Relaxed structures: YB2

The amount of C in YB2 was varied, by putting it in place of one B atom in cells of 24, 12 and 6 atoms. In each cell the atoms and the lattice relaxed.

C substituting for B in YB2 (P6/mmm), 6.25% C, relaxed in r2SCAN (VASP):
{"group": "P-6m2", "cell": {"a": 6.539, "c": 7.742}, "sites": [["B", "1b", 0, 0, 0.5], ["B", "1e", "2/3", "1/3", 0], ["B", "1f", "2/3", "1/3", 0.5], ["B", "3j", 0.165, 0.3299, 0], ["B", "3j", 0.5023, 0.0047, 0], ["B", "3k", 0.1666, 0.3333, 0.5], ["B", "3k", 0.5007, 0.0015, 0.5], ["C", "1a", 0, 0, 0], ["Y", "2h", "1/3", "2/3", 0.2513], ["Y", "6n", 0.3304, 0.1652, 0.2504]]}

C substituting for B in YB2 (P6/mmm), 6.25% C, relaxed in PBE (GPAW):
{"group": "P-6m2", "cell": {"a": 6.524, "c": 7.717}, "sites": [["B", "1b", 0, 0, 0.5], ["B", "1e", "2/3", "1/3", 0], ["B", "1f", "2/3", "1/3", 0.5], ["B", "3j", 0.1643, 0.3286, 0], ["B", "3j", 0.5022, 0.0044, 0], ["B", "3k", 0.1667, 0.3334, 0.5], ["B", "3k", 0.5006, 0.0012, 0.5], ["C", "1a", 0, 0, 0], ["Y", "2h", "1/3", "2/3", 0.2509], ["Y", "6n", 0.3308, 0.1654, 0.2505]]}

C substituting for B in YB2 (P6/mmm), 12.5% C, relaxed in r2SCAN (VASP):
12
Lattice="-3.2382 0 -3.8831 3.2382 0 -3.8831 -3.2382 -5.6019 0" pbc="T T T"
B -1.638 -4.657 -5.825
C -3.238 -3.726 -5.825
B 0 -1.868 -5.825
B -1.604 -0.949 -5.825
Y -3.238 -5.586 -3.887
Y 0 -5.586 -3.879
Y -4.857 -2.816 -3.883
Y -1.619 -2.816 -3.883
B -1.6 -4.657 -1.942
B -3.238 -3.709 -1.942
B 0 -1.893 -1.942
B -1.634 -0.949 -1.942

C substituting for B in YB2 (P6/mmm), 12.5% C, relaxed in PBE (GPAW):
12
Lattice="-3.231 0 -3.8717 3.231 0 -3.8717 -3.231 -5.5904 0" pbc="T T T"
B -1.641 -4.645 -5.808
C -3.231 -3.721 -5.808
B 0 -1.864 -5.808
B -1.601 -0.946 -5.808
Y -3.231 -5.577 -3.873
Y 0 -5.577 -3.87
Y -4.847 -2.808 -3.872
Y -1.616 -2.808 -3.872
B -1.59 -4.645 -1.936
B -3.231 -3.702 -1.936
B 0 -1.895 -1.936
B -1.63 -0.946 -1.936

C substituting for B in YB2 (P6/mmm), 25% C, relaxed in r2SCAN (VASP):
6
Lattice="3.1766 0 0 -1.5883 2.751 0 0 0 7.7971" pbc="T T T"
B 1.588 0.917 1.949
C 0 1.834 1.949
Y 0 0 3.915
B 1.588 0.917 5.848
B 0 1.834 5.848
Y 0 0 7.781

C substituting for B in YB2 (P6/mmm), 25% C, relaxed in PBE (GPAW):
6
Lattice="3.1705 0 0 -1.5853 2.7457 0 0 0 7.7757" pbc="T T T"
B 1.585 0.915 1.944
C 0 1.83 1.944
Y 0 0 3.905
B 1.585 0.915 5.832
B 0 1.83 5.832
Y 0 0 7.759
